Relaxed structures: GeSi2N4

One point defect at a time was put into GeSi2N4: N vacancy (site 3 of 4); Si interstitial. The perfect cell has 28 atoms. Its lattice was held, and the atoms relaxed.

GeSi2N4 (Cc), relaxed in PBE (VASP):
{"group": "Cc", "cell": {"a": 6.577, "b": 9.393, "c": 5.722, "beta": 124.97}, "sites": [["Ge", "4a", 0.1868, 0.4337, 0.3733], ["N", "4a", 0.0105, 0.0023, 0.5694], ["N", "4a", 0.0198, 0.4658, 0.9886], ["N", "4a", 0.1863, 0.2399, 0.4395], ["N", "4a", 0.2832, 0.2201, 0.0024], ["Si", "4a", 0.0651, 0.1863, 0.6304], ["Si", "4a", 0.2484, 0.1242, 0.2463]]}

A neutral N vacancy (site 3 of 4) in GeSi2N4 (Cc), 28-atom cell, spin-polarized, relaxed in PBE (VASP):
27
Lattice="-6.5775 0 -0.0064 0.0046 -4.6964 4.6883 0.0046 4.6964 4.6883" pbc="T T T"
Si -2.462 -1.174 1.177
N -1.488 -0.021 2.049
N -3.568 -2.033 2.266
N -5.106 0.334 2.398
N -3.021 2.249 2.553
N -6.374 -2.46 2.656
Ge 0 -0.643 2.953
Si -4.095 1.196 3.502
Si -0.814 -3.514 3.689
Si -3.338 -1.685 4.007
Si 0.004 2.927 4.075
N -3.146 0.03 4.374
N -5.148 2.052 4.658
N -3.374 4.459 4.725
N -0.237 -0.396 4.765
N -4.731 -2.25 4.942
N -1.425 2.435 4.965
Ge -4.908 -4.074 5.279
Ge -1.654 0.632 5.326
Si -5.757 -1.182 5.881
Si -1.551 -3.003 6.337
Si -4.964 1.731 6.409
N -4.766 0.011 6.696
N -0.195 -2.071 7.028
N -1.798 0.379 7.157
Ge -3.261 -0.623 7.603
N -6.352 -0.073 9.043

A neutral Si interstitial in GeSi2N4 (Cc), 28-atom cell, relaxed in PBE (VASP):
29
Lattice="-6.5775 0 -0.0064 0.0046 -4.6964 4.6883 0.0046 4.6964 4.6883" pbc="T T T"
Si -2.536 -1.115 1.121
Si -1.873 1.658 1.747
N -1.499 -0.024 1.923
Si -5.806 1.811 1.983
N -3.459 -1.966 2.263
N -6.385 -2.434 2.643
N -3.294 2.263 2.575
N -5.118 0.333 2.696
N -0.659 2.191 2.79
Ge -0.073 -0.64 3.013
Si -4.079 1.194 3.731
Si -3.074 -1.621 3.926
Si -0.089 2.931 4.214
N -2.934 0.068 4.333
N -4.529 -2.028 4.575
N -1.811 -2.622 4.683
N -3.505 4.452 4.687
N -0.158 -0.323 4.816
N -5.156 2.159 4.764
Ge -5.001 -3.875 4.881
N -1.456 2.476 5.131
Ge -1.565 0.668 5.356
Si -5.403 -0.994 5.666
Si -4.902 1.889 6.468
N -4.608 0.205 6.602
N -1.816 0.297 7.097
Ge -3.294 -0.599 7.6
Si -0.844 1.147 8.204
N -6.394 -0.096 8.778
